Mn4InAlC2 (P-6m2)

This crystal was built from Ti4InAlC2 (P-6m2; itself made from Ti2AlN by substitution) by replacing Ti by Mn.

PBE: plane-wave DFT (GPAW), gave the structure
PET-OMat-S: machine-learned potential, relaxed for itself
r2SCAN: meta-GGA DFT (VASP), at the PBE geometry
PBEsol: plane-wave DFT (VASP), relaxed for itself

Computing times, on virtual CPUs of a shared server
Method | k-points | One run
PBE (GPAW) | 14×14×3 | 1.9 min on 4 CPUs
PBEsol (VASP) | 14×14×3 | not given
r2SCAN (VASP) | 14×14×3 | not given
PET-OMat-S | n/a | under 1 s on 1 CPU
One run is the wall time to compute the 8-atom cell from scratch, at fixed geometry with those k-points, plus any analysis of its bands, orbitals and charges, which differs between methods.

The density of states is a broadened average over interpolated bands, and can be 20% or more from the value at the Fermi level itself. The formation energy's elemental references include diamond-cubic C and antiferromagnetic fcc Mn. The spins were started parallel, and another order may lie lower.

data_Mn4InAlC2
_symmetry_space_group_name_H-M 'P-6m2'
_symmetry_Int_Tables_number 187
_cell_length_a 2.946
_cell_length_b 2.946
_cell_length_c 12.741
_cell_angle_alpha 90
_cell_angle_beta 90
_cell_angle_gamma 120
loop_
_atom_site_label
_atom_site_fract_x
_atom_site_fract_y
_atom_site_fract_z
C1 0.3333 0.6667 0.2415
Al1 0 0 0
Mn1 0.6667 0.3333 0.1595
Mn2 0 0 0.3205
In1 0.6667 0.3333 0.5

Formation energy (eV/atom): PBE gives −0.084, PET-OMat-S gives −0.136, PBEsol gives −0.122
Spin moment per atom (μB): PBE gives 0.97, r2SCAN gives 1.22, PBEsol gives 0.88
Volume per atom (Å³): PBE gives 11.97, PET-OMat-S gives 11.84, PBEsol gives 11.43
Bulk modulus (GPa): PET-OMat-S gives 154
Density of states at E_F (states/eV per atom): PBE gives 0.66, r2SCAN gives 0.42, PBEsol gives 0.68

It has no band gap in PBE, and the states at the Fermi level are mainly Mn d.

At 0 K, PET-OMat-S finds no imaginary vibration in a supercell of 32 atoms.